Relaxed structures: Cs2GeSe4

One point defect at a time was put into Cs2GeSe4: Se vacancy (site 1 of 3); Cs vacancy (site 1 of 2); Xe interstitial. The perfect cell has 28 atoms. Its lattice was held, and the atoms relaxed.

Cs2GeSe4 (P-1), relaxed in rev-vdW-DF2 (CP2K):
{"group": "P-1", "cell": {"a": 7.655, "b": 8.595, "c": 9.809, "alpha": 66.71, "beta": 67.04, "gamma": 63.56}, "sites": [["Cs", "2i", 0.0936, 0.1733, 0.6393], ["Cs", "2i", 0.3431, 0.5268, 0.7867], ["Ge", "2i", 0.3424, 0.1109, 0.2046], ["Se", "2i", 0.1573, 0.1421, 0.0337], ["Se", "2i", 0.1824, 0.4078, 0.2277], ["Se", "2i", 0.3329, 0.858, 0.9664], ["Se", "2i", 0.3748, 0.8465, 0.4042]]}

A neutral Se vacancy (site 1 of 3) in Cs2GeSe4 (P-1), 28-atom cell, relaxed in r2SCAN (our DFT code):
27
Lattice="7.7423 -3.8735 -0.0052 2.3513 3.8731 8.6976 -5.3905 -7.7467 8.7031" pbc="T T T"
Se 3.584 -3.875 2.022
Cs 7.272 -3.888 3.047
Se -0.225 -3.864 3.479
Se 2.609 -0.012 5.24
Cs 2.777 -3.789 5.58
Ge 0.777 -0.013 6.717
Ge 1.079 -7.737 6.939
Cs -1.72 -3.999 6.902
Cs 5.943 0.134 6.91
Se 1.165 -1.896 8.318
Se 1.136 1.884 8.308
Se 1.247 -9.66 8.401
Se 1.277 -5.821 8.407
Se 3.531 -9.678 9.02
Se 3.564 -5.846 9.024
Se 3.448 -1.918 9.005
Se 3.415 1.935 9.002
Ge 3.641 0.013 10.446
Ge 3.727 -7.767 10.501
Cs -1.255 -7.757 10.592
Cs 6.525 -3.865 10.595
Se -1.725 -3.871 10.741
Cs 1.864 -3.863 11.781
Se 2.173 -7.759 12.177
Se 4.969 -3.862 13.947
Cs -2.505 -3.957 14.327
Se 1.135 -3.856 15.381

A neutral Se vacancy (site 1 of 3) in Cs2GeSe4 (P-1), 28-atom cell, relaxed in PBEsol (our DFT code):
27
Lattice="7.6266 -3.7906 0.0245 2.3495 3.7903 8.5733 -5.2768 -7.5809 8.5491" pbc="T T T"
Se 3.593 -3.793 1.957
Cs 7.215 -3.8 3.056
Se -0.232 -3.765 3.455
Se 2.615 -0.022 5.17
Cs 2.736 -3.716 5.473
Ge 0.775 -0.027 6.644
Cs -1.698 -3.902 6.773
Cs 5.864 0.124 6.817
Ge 1.078 -7.578 6.85
Se 1.172 -1.913 8.227
Se 1.135 1.884 8.204
Se 1.232 -9.511 8.291
Se 1.251 -5.652 8.294
Se 3.531 -9.515 8.873
Se 3.55 -5.669 8.887
Se 3.467 -1.916 8.881
Se 3.428 1.946 8.856
Ge 3.703 -7.598 10.338
Ge 3.638 0.026 10.296
Cs -1.173 -7.586 10.439
Se -1.62 -3.769 10.5
Cs 6.492 -3.783 10.468
Cs 1.898 -3.775 11.653
Se 2.151 -7.598 12.025
Se 4.967 -3.785 13.725
Cs -2.439 -3.878 14.05
Se 1.119 -3.776 15.205

A neutral Cs vacancy (site 1 of 2) in Cs2GeSe4 (P-1), 28-atom cell, relaxed in r2SCAN (our DFT code):
27
Lattice="7.7423 -3.8735 -0.0052 2.3513 3.8731 8.6976 -5.3905 -7.7467 8.7031" pbc="T T T"
Se 3.654 -3.903 1.963
Se -0.144 -4.063 3.499
Se 2.585 0.03 5.237
Cs 2.961 -3.842 5.535
Se 6.446 -3.881 6.739
Cs -1.75 -3.844 6.815
Ge 0.991 0.018 6.841
Cs 5.995 -0.028 6.818
Ge 0.991 -7.764 6.889
Se 1.212 -5.83 8.379
Se 1.213 -1.897 8.382
Se 1.18 -9.617 8.464
Se 1.192 1.863 8.452
Se 3.496 -5.831 8.93
Se 3.495 -1.922 8.918
Se 3.452 -9.61 9.024
Se 3.461 1.852 9.007
Ge 3.679 -7.699 10.523
Ge 3.72 -0.055 10.512
Cs -1.361 -7.787 10.601
Cs 6.529 -3.83 10.605
Se -1.769 -3.842 10.72
Cs 1.826 -3.873 11.75
Se 2.151 -7.564 12.189
Se 4.891 -3.908 13.918
Cs -2.55 -3.897 14.334
Se 1.052 -3.863 15.361

A neutral Cs vacancy (site 1 of 2) in Cs2GeSe4 (P-1), 28-atom cell, relaxed in PBEsol (our DFT code):
27
Lattice="7.6266 -3.7906 0.0245 2.3495 3.7903 8.5733 -5.2768 -7.5809 8.5491" pbc="T T T"
Se 3.664 -3.808 1.888
Se -0.143 -3.976 3.463
Se 2.572 0.025 5.143
Cs 2.918 -3.754 5.42
Cs -1.708 -3.759 6.687
Cs 5.903 -0.035 6.714
Ge 0.995 -7.603 6.798
Se 6.304 -3.804 6.797
Ge 0.98 0.023 6.758
Se 1.204 -5.665 8.28
Se 1.194 -1.888 8.295
Se 1.179 -9.465 8.359
Se 1.185 1.875 8.35
Se 3.503 -5.658 8.781
Se 3.496 -1.936 8.769
Se 3.475 1.852 8.841
Se 3.469 -9.443 8.862
Ge 3.718 -0.055 10.343
Cs -1.28 -7.616 10.441
Ge 3.677 -7.534 10.363
Se -1.645 -3.765 10.488
Cs 6.502 -3.742 10.51
Cs 1.87 -3.789 11.616
Se 2.143 -7.403 12.03
Se 4.9 -3.824 13.702
Cs -2.475 -3.819 14.06
Se 1.044 -3.781 15.188

A neutral Cs vacancy (site 1 of 2) in Cs2GeSe4 (P-1), 28-atom cell, relaxed in rev-vdW-DF2 (CP2K):
27
Lattice="7.6962 -3.8275 0.0378 2.3858 3.8272 8.7106 -5.3102 -7.6547 8.673" pbc="T T T"
Se 3.714 -3.84 1.95
Se -0.15 -3.989 3.539
Se 2.617 0.029 5.191
Cs 2.95 -3.801 5.52
Cs -1.739 -3.806 6.802
Ge 1.008 0.026 6.836
Cs 5.943 -0.025 6.845
Ge 1.021 -7.68 6.903
Se 6.368 -3.836 6.866
Se 1.221 -5.706 8.403
Se 1.215 -1.919 8.403
Se 1.192 -9.581 8.481
Se 1.198 1.912 8.459
Se 3.556 -1.954 8.937
Se 3.523 -9.577 9.024
Se 3.562 -5.713 8.954
Se 3.525 1.912 9
Ge 3.721 -7.634 10.546
Ge 3.768 -0.029 10.526
Cs -1.242 -7.685 10.589
Se -1.633 -3.805 10.664
Cs 6.593 -3.785 10.66
Cs 1.915 -3.826 11.804
Se 2.168 -7.502 12.243
Se 4.977 -3.86 13.906
Cs -2.475 -3.846 14.267
Se 1.07 -3.824 15.41

A neutral Xe interstitial in Cs2GeSe4 (P-1), 28-atom cell, relaxed in r2SCAN (our DFT code):
29
Lattice="7.7423 -3.8735 -0.0052 2.3513 3.8731 8.6976 -5.3905 -7.7467 8.7031" pbc="T T T"
Se 3.605 -3.911 2.085
Cs 7.193 -3.927 3.034
Se -0.226 -3.813 3.43
Se 2.356 -0.387 5.216
Se 2.578 -7.585 5.306
Cs 2.82 -3.926 5.687
Se 6.365 -3.906 6.725
Cs -1.742 -3.771 6.813
Ge 0.912 -0.154 6.933
Ge 1.033 -7.593 7.002
Cs 6.077 -0.274 7.094
Se 1.236 1.851 8.289
Se 1.234 -9.595 8.384
Se 1.208 -5.761 8.54
Se 1.133 -1.958 8.546
Se 3.554 -9.66 8.848
Se 3.514 1.857 8.888
Se 3.451 -1.928 9.003
Se 3.518 -5.802 9.083
Cs -1.398 -7.965 10.314
Ge 3.801 -7.796 10.403
Se -1.663 -3.676 10.528
Ge 3.674 0.007 10.455
Cs 6.467 -3.816 10.568
Cs 2.04 -3.626 11.824
Se 2.338 -8.037 12.118
Xe -0.382 -5.964 13.084
Cs -2.659 -3.473 14.263
Se 1.11 -3.625 15.424

A neutral Xe interstitial in Cs2GeSe4 (P-1), 28-atom cell, relaxed in PBEsol (our DFT code):
29
Lattice="7.6266 -3.7906 0.0245 2.3495 3.7903 8.5733 -5.2768 -7.5809 8.5491" pbc="T T T"
Se 3.62 -3.837 2.021
Cs 7.121 -3.858 3.064
Se -0.22 -3.743 3.403
Se 2.376 -0.353 5.147
Se 2.598 -7.428 5.222
Cs 2.788 -3.838 5.576
Se 6.245 -3.811 6.709
Cs -1.706 -3.697 6.677
Ge 1.041 -7.435 6.918
Ge 0.916 -0.145 6.865
Cs 5.986 -0.244 6.972
Se 1.223 1.859 8.214
Se 1.228 -9.441 8.284
Se 1.2 -5.586 8.425
Se 1.126 -1.969 8.455
Se 3.562 -9.527 8.691
Se 3.463 -1.94 8.849
Se 3.521 1.863 8.753
Se 3.532 -5.647 8.924
Cs -1.303 -7.81 10.186
Ge 3.781 -7.649 10.225
Se -1.558 -3.564 10.298
Ge 3.677 -0.001 10.292
Cs 6.435 -3.729 10.458
Cs 2.117 -3.548 11.681
Se 2.279 -7.866 11.923
Xe -0.34 -5.77 12.863
Cs 4.971 -7.191 14.018
Se 1.102 -3.567 15.245
